Relaxed structures: CoNiTi2O6

Shear strain was applied to CoNiTi2O6 between [1-100] and [11-20]. The strain is the decrease of the right angle between them, in hundredths of a radian. Only the atoms relaxed in the strained cells.

CoNiTi2O6 (R3), +2.25% shear strain between [1-100] and [11-20], spin-polarized, relaxed in PBE (VASP):
10
Lattice="-1.4366 2.5213 -4.6309 2.9303 0.033 -4.6309 -1.4937 -2.5542 -4.6309" pbc="T T T"
Ti -0.004 0.013 -11.888
Co -0.009 -0.005 -8.964
O -1.554 -1.004 -8.081
O 1.614 -0.813 -8.073
O -0.051 1.82 -8.073
O -1.596 0.806 -5.851
O 0.056 -1.804 -5.844
O 1.536 0.996 -5.837
Ni 0.003 0.002 -4.857
Ti 0.005 -0.011 -1.995

CoNiTi2O6 (R3), +4.5% shear strain between [1-100] and [11-20], spin-polarized, relaxed in PBE (VASP):
10
Lattice="-1.4081 2.5048 -4.6309 2.9303 0.0659 -4.6309 -1.5223 -2.5707 -4.6309" pbc="T T T"
Ti -0.008 0.026 -11.888
Co -0.017 -0.009 -8.965
O -1.568 -1.025 -8.086
O 1.607 -0.786 -8.071
O -0.021 1.815 -8.071
O -1.587 0.782 -5.858
O 0.028 -1.802 -5.844
O 1.55 1.016 -5.83
Ni 0.006 0.004 -4.856
Ti 0.01 -0.022 -1.995

CoNiTi2O6 (R3), +6.75% shear strain between [1-100] and [11-20], spin-polarized, relaxed in PBE (VASP):
10
Lattice="-1.3795 2.4883 -4.6309 2.9303 0.0989 -4.6309 -1.5508 -2.5872 -4.6309" pbc="T T T"
Ti -0.012 0.04 -11.889
Co -0.024 -0.013 -8.967
O -1.583 -1.046 -8.091
O 1.601 -0.758 -8.068
O 0.01 1.81 -8.068
O -1.579 0.758 -5.864
O 0 -1.799 -5.844
O 1.564 1.036 -5.823
Ni 0.009 0.006 -4.854
Ti 0.014 -0.034 -1.995
